Computed properties of Al2In2PAs2Sb (Cmmm)

Al2In2PAs2Sb was built from In4PAs2Sb (Cmmm; itself made from InSb by substitution) by replacing 50% of the In by Al in an ordered pattern.

Our DFT code relaxed the cell in r2SCAN, with our DFT code's soft PAW datasets, plane waves to 500 eV, Gaussian smearing of 0.1 eV. That geometry also served for LDA (VASP). A copy was also relaxed with the machine-learned potential PET-OMat-S.

Computing times, on virtual CPUs of a shared Intel Xeon (Granite Rapids) server
Method | k-points | One run
r2SCAN (our DFT code) | 6×6×10 | 48 s on 6 CPUs
r2SCAN (VASP) | 6×6×10 | not given
LDA (VASP) | 6×6×10 | not given
r2SCAN+SOC (our DFT code) | 6×6×10 | 7.1 min on 2 CPUs
PET-OMat-S | n/a | under 1 s on 1 CPU
One run is the wall time to compute the 8-atom cell from scratch, at fixed geometry with those k-points, plus any analysis of its bands, orbitals and charges, which differs between methods.

A machine-learned potential finds that this structure, once disturbed, distorts and gains at least 107 meV per atom. The density of states is a broadened average over interpolated bands, and can be 20% or more from the value at the Fermi level itself. The formation energy's elemental references include orthorhombic P.

The crystal is orthorhombic (Cmmm). Its primitive cell in extended XYZ format, in Å:
8
Lattice="3.9903 -5.5408 0 3.9903 5.5408 0 0 0 3.8919" pbc="T T T"
P 0 0 0
As 1.995 2.77 1.946
As 1.995 -2.77 1.946
Al 3.99 -2.9 0
Al 3.99 2.9 0
In 1.826 0 1.946
In 6.154 0 1.946
Sb 3.99 0 0

Formation energy (eV/atom): r2SCAN gives −0.079, PET-OMat-S gives −0.005
Volume per atom (Å³): r2SCAN gives 21.51, PET-OMat-S gives 22.00
Bulk modulus (GPa): PET-OMat-S gives 65
Density of states within 0.4 eV of E_F (states/eV per atom): r2SCAN gives 0.39, LDA gives 0.44

It has no band gap in r2SCAN. The tight-binding model GFN1-xTB has no result, as it failed a test of convergence.

At 0 K, PET-OMat-S finds it unstable, with imaginary vibration at the zone centre (down to 56i cm⁻¹).